Relaxed structures: PbTe2

In PbTe2, every Pb atom was replaced by Si, Ge or Sn. Each began in the structure of PbTe2, and the atoms and the lattice relaxed within its symmetry.

PbTe2 (I4/mcm), relaxed in PBEsol (VASP):
{"group": "I4/mcm", "cell": {"a": 6.909, "c": 8.068}, "sites": [["Pb", "4a", 0, 0, 0.25], ["Te", "8h", 0.1432, 0.3568, 0]]}

PbTe2 (I4/mcm), relaxed in r2SCAN-L (VASP):
{"group": "I4/mcm", "cell": {"a": 7.061, "c": 8.173}, "sites": [["Pb", "4a", 0, 0, 0.25], ["Te", "8h", 0.1395, 0.3605, 0]]}

PbTe2 (I4/mcm), relaxed in HSE06 (VASP):
{"group": "I4/mcm", "cell": {"a": 6.999, "c": 8.141}, "sites": [["Pb", "4a", 0, 0, 0.25], ["Te", "8h", 0.1394, 0.3606, 0]]}

PbTe2 (I4/mcm), relaxed in LDA (SIESTA):
{"group": "I4/mcm", "cell": {"a": 6.906, "c": 8.015}, "sites": [["Pb", "4a", 0, 0, 0.25], ["Te", "8h", 0.1445, 0.3555, 0]]}

SiTe2 (I4/mcm), unstable to distortion according to a learned potential, relaxed in PBEsol (VASP):
{"group": "I4/mcm", "cell": {"a": 6.48, "c": 7.129}, "sites": [["Si", "4a", 0, 0, 0.25], ["Te", "8h", 0.1589, 0.3411, 0]]}

SiTe2 (I4/mcm), unstable to distortion according to a learned potential, relaxed in r2SCAN-L (VASP):
{"group": "I4/mcm", "cell": {"a": 6.647, "c": 7.346}, "sites": [["Si", "4a", 0, 0, 0.25], ["Te", "8h", 0.1506, 0.3494, 0]]}

SiTe2 (I4/mcm), unstable to distortion according to a learned potential, relaxed in HSE06 (VASP):
{"group": "I4/mcm", "cell": {"a": 6.575, "c": 7.182}, "sites": [["Si", "4a", 0, 0, 0.25], ["Te", "8h", 0.1507, 0.3493, 0]]}

SiTe2 (I4/mcm), unstable to distortion according to a learned potential, relaxed in LDA (SIESTA):
{"group": "I4/mcm", "cell": {"a": 6.545, "c": 7.148}, "sites": [["Si", "4a", 0, 0, 0.25], ["Te", "8h", 0.1569, 0.3431, 0]]}

GeTe2 (I4/mcm), unstable to distortion according to a learned potential, relaxed in PBEsol (VASP):
{"group": "I4/mcm", "cell": {"a": 6.59, "c": 7.381}, "sites": [["Ge", "4a", 0, 0, 0.25], ["Te", "8h", 0.1525, 0.3475, 0]]}

GeTe2 (I4/mcm), unstable to distortion according to a learned potential, relaxed in r2SCAN-L (VASP):
{"group": "I4/mcm", "cell": {"a": 6.762, "c": 7.53}, "sites": [["Ge", "4a", 0, 0, 0.25], ["Te", "8h", 0.1466, 0.3534, 0]]}

GeTe2 (I4/mcm), unstable to distortion according to a learned potential, relaxed in HSE06 (VASP):
{"group": "I4/mcm", "cell": {"a": 6.688, "c": 7.429}, "sites": [["Ge", "4a", 0, 0, 0.25], ["Te", "8h", 0.1469, 0.3531, 0]]}

GeTe2 (I4/mcm), unstable to distortion according to a learned potential, relaxed in LDA (SIESTA):
{"group": "I4/mcm", "cell": {"a": 6.632, "c": 7.383}, "sites": [["Ge", "4a", 0, 0, 0.25], ["Te", "8h", 0.1525, 0.3475, 0]]}

SnTe2 (I4/mcm), unstable to distortion according to a learned potential, relaxed in PBEsol (VASP):
{"group": "I4/mcm", "cell": {"a": 6.839, "c": 7.814}, "sites": [["Sn", "4a", 0, 0, 0.25], ["Te", "8h", 0.1455, 0.3545, 0]]}

SnTe2 (I4/mcm), unstable to distortion according to a learned potential, relaxed in r2SCAN (GPAW):
{"group": "I4/mcm", "cell": {"a": 6.957, "c": 7.921}, "sites": [["Sn", "4a", 0, 0, 0.25], ["Te", "8h", 0.1413, 0.3587, 0]]}

SnTe2 (I4/mcm), unstable to distortion according to a learned potential, relaxed in r2SCAN-L (VASP):
{"group": "I4/mcm", "cell": {"a": 6.984, "c": 7.948}, "sites": [["Sn", "4a", 0, 0, 0.25], ["Te", "8h", 0.1412, 0.3588, 0]]}

SnTe2 (I4/mcm), unstable to distortion according to a learned potential, relaxed in HSE06 (VASP):
{"group": "I4/mcm", "cell": {"a": 6.925, "c": 7.902}, "sites": [["Sn", "4a", 0, 0, 0.25], ["Te", "8h", 0.1413, 0.3587, 0]]}

SnTe2 (I4/mcm), unstable to distortion according to a learned potential, relaxed in LDA (SIESTA):
{"group": "I4/mcm", "cell": {"a": 6.848, "c": 7.784}, "sites": [["Sn", "4a", 0, 0, 0.25], ["Te", "8h", 0.1465, 0.3535, 0]]}

SnTe2 (I4/mcm), held on the lattice of PbTe2, relaxed in PBEsol (VASP):
{"group": "I4/mcm", "cell": {"a": 6.909, "c": 8.068}, "sites": [["Sn", "4a", 0, 0, 0.25], ["Te", "8h", 0.1447, 0.3553, 0]]}

SnTe2 (I4/mcm), held on the lattice of PbTe2, relaxed in r2SCAN-L (VASP):
{"group": "I4/mcm", "cell": {"a": 7.061, "c": 8.173}, "sites": [["Sn", "4a", 0, 0, 0.25], ["Te", "8h", 0.1403, 0.3597, 0]]}

SnTe2 (I4/mcm), held on the lattice of PbTe2, relaxed in HSE06 (VASP):
{"group": "I4/mcm", "cell": {"a": 6.999, "c": 8.142}, "sites": [["Sn", "4a", 0, 0, 0.25], ["Te", "8h", 0.1405, 0.3595, 0]]}

SnTe2 (I4/mcm), held on the lattice of PbTe2, relaxed in LDA (SIESTA):
{"group": "I4/mcm", "cell": {"a": 6.906, "c": 8.017}, "sites": [["Sn", "4a", 0, 0, 0.25], ["Te", "8h", 0.1461, 0.3539, 0]]}
